Relaxed structures: Ba2CrNbSO5

In Ba2CrNbSO5, every Nb atom was replaced by V, Sb or Ta. Each began in the structure of Ba2CrNbSO5, and the atoms and the lattice relaxed within its symmetry.

Ba2CrNbSO5 (I4mm), spin-polarized, not the ground state, relaxed in OFR2 (VASP):
{"group": "I4mm", "cell": {"a": 5.717, "c": 8.845}, "sites": [["Ba", "4b", 0, 0.5, 0.2299], ["Cr", "2a", 0, 0, 0.0171], ["Nb", "2a", 0, 0, 0.4778], ["O", "2a", 0, 0, 0.2565], ["O", "8c", 0.2455, 0.2455, 0.5059], ["S", "2a", 0, 0, 0.7653]]}

Ba2CrVSO5 (I4mm), spin-polarized, not the ground state, relaxed in PBEsol (our DFT code):
{"group": "I4mm", "cell": {"a": 5.606, "c": 8.548}, "sites": [["Ba", "4b", 0, 0.5, 0.2397], ["Cr", "2a", 0, 0, 0.0168], ["O", "2a", 0, 0, 0.2601], ["O", "8c", 0.24, 0.24, 0.5018], ["S", "2a", 0, 0, 0.7613], ["V", "2a", 0, 0, 0.4753]]}

Ba2CrVSO5 (I4mm), spin-polarized, not the ground state, relaxed in OFR2 (VASP):
{"group": "I4mm", "cell": {"a": 5.623, "c": 8.613}, "sites": [["Ba", "4b", 0, 0.5, 0.2389], ["Cr", "2a", 0, 0, 0.0172], ["O", "2a", 0, 0, 0.261], ["O", "8c", 0.2383, 0.2383, 0.5017], ["S", "2a", 0, 0, 0.7623], ["V", "2a", 0, 0, 0.4747]]}

Ba2CrVSO5 (I4mm), spin-polarized, not the ground state, relaxed in HSE06 (our DFT code):
{"group": "I4mm", "cell": {"a": 5.623, "c": 8.874}, "sites": [["Ba", "4b", 0, 0.5, 0.23], ["Cr", "2a", 0, 0, 0.0127], ["O", "2a", 0, 0, 0.2714], ["O", "8c", 0.2342, 0.2342, 0.5042], ["S", "2a", 0, 0, 0.7672], ["V", "2a", 0, 0, 0.4716]]}

Ba2CrSbSO5 (I4mm), spin-polarized, relaxed in PBEsol (our DFT code):
{"group": "I4mm", "cell": {"a": 5.751, "c": 8.805}, "sites": [["Ba", "4b", 0, 0.5, 0.2367], ["Cr", "2a", 0, 0, 0.0142], ["O", "2a", 0, 0, 0.2554], ["O", "8c", 0.2499, 0.2499, 0.0038], ["S", "2a", 0, 0, 0.76], ["Sb", "2a", 0, 0, 0.482]]}

Ba2CrSbSO5 (I4mm), spin-polarized, relaxed in OFR2 (VASP):
{"group": "I4mm", "cell": {"a": 5.764, "c": 8.791}, "sites": [["Ba", "4b", 0, 0.5, 0.2388], ["Cr", "2a", 0, 0, 0.0159], ["O", "2a", 0, 0, 0.2547], ["O", "8c", 0.248, 0.248, 0.5024], ["S", "2a", 0, 0, 0.7599], ["Sb", "2a", 0, 0, 0.4822]]}

Ba2CrSbSO5 (I4mm), spin-polarized, relaxed in HSE06 (our DFT code):
{"group": "I4mm", "cell": {"a": 5.768, "c": 8.82}, "sites": [["Ba", "4b", 0, 0.5, 0.2402], ["Cr", "2a", 0, 0, 0.0157], ["O", "2a", 0, 0, 0.2568], ["O", "8c", 0.2456, 0.2456, 0.5015], ["S", "2a", 0, 0, 0.7589], ["Sb", "2a", 0, 0, 0.4822]]}

Ba2CrTaSO5 (I4mm), spin-polarized, not the ground state, relaxed in PBEsol (our DFT code):
{"group": "I4mm", "cell": {"a": 5.709, "c": 8.813}, "sites": [["Ba", "4b", 0, 0.5, 0.2293], ["Cr", "2a", 0, 0, 0.0162], ["O", "2a", 0, 0, 0.2572], ["O", "8c", 0.246, 0.246, 0.5061], ["S", "2a", 0, 0, 0.7648], ["Ta", "2a", 0, 0, 0.4787]]}

Ba2CrTaSO5 (I4mm), spin-polarized, not the ground state, relaxed in OFR2 (VASP):
{"group": "I4mm", "cell": {"a": 5.723, "c": 8.841}, "sites": [["Ba", "4b", 0, 0.5, 0.2301], ["Cr", "2a", 0, 0, 0.0165], ["O", "2a", 0, 0, 0.2572], ["O", "8c", 0.2457, 0.2457, 0.5058], ["S", "2a", 0, 0, 0.7644], ["Ta", "2a", 0, 0, 0.4785]]}

Ba2CrTaSO5 (I4mm), spin-polarized, not the ground state, relaxed in HSE06 (our DFT code):
{"group": "I4mm", "cell": {"a": 5.734, "c": 8.952}, "sites": [["Ba", "4b", 0, 0.5, 0.2276], ["Cr", "2a", 0, 0, 0.0149], ["O", "2a", 0, 0, 0.261], ["O", "8c", 0.2441, 0.2441, 0.5066], ["S", "2a", 0, 0, 0.7646], ["Ta", "2a", 0, 0, 0.4779]]}

Ba2CrVSO5 (I4mm), held on the lattice of Ba2CrNbSO5, spin-polarized, relaxed in r2SCAN (our DFT code):
{"group": "I4mm", "cell": {"a": 5.755, "c": 8.917}, "sites": [["Ba", "4b", 0, 0.5, 0.2311], ["Cr", "2a", 0, 0, 0.0137], ["O", "2a", 0, 0, 0.2692], ["O", "8c", 0.2336, 0.2336, 0.5039], ["S", "2a", 0, 0, 0.768], ["V", "2a", 0, 0, 0.4714]]}

Ba2CrVSO5 (I4mm), held on the lattice of Ba2CrNbSO5, spin-polarized, relaxed in PBEsol (our DFT code):
{"group": "I4mm", "cell": {"a": 5.705, "c": 8.811}, "sites": [["Ba", "4b", 0, 0.5, 0.2289], ["Cr", "2a", 0, 0, 0.0146], ["O", "2a", 0, 0, 0.2675], ["O", "8c", 0.2367, 0.2367, 0.505], ["S", "2a", 0, 0, 0.7674], ["V", "2a", 0, 0, 0.4727]]}

Ba2CrVSO5 (I4mm), held on the lattice of Ba2CrNbSO5, spin-polarized, relaxed in OFR2 (VASP):
{"group": "I4mm", "cell": {"a": 5.718, "c": 8.844}, "sites": [["Ba", "4b", 0, 0.5, 0.2301], ["Cr", "2a", 0, 0, 0.0152], ["O", "2a", 0, 0, 0.2669], ["O", "8c", 0.2355, 0.2355, 0.5045], ["S", "2a", 0, 0, 0.7676], ["V", "2a", 0, 0, 0.4723]]}

Ba2CrVSO5 (I4mm), held on the lattice of Ba2CrNbSO5, spin-polarized, relaxed in HSE06 (our DFT code):
{"group": "I4mm", "cell": {"a": 5.729, "c": 8.955}, "sites": [["Ba", "4b", 0, 0.5, 0.2257], ["Cr", "2a", 0, 0, 0.0116], ["O", "2a", 0, 0, 0.2745], ["O", "8c", 0.232, 0.232, 0.5056], ["S", "2a", 0, 0, 0.7691], ["V", "2a", 0, 0, 0.471]]}
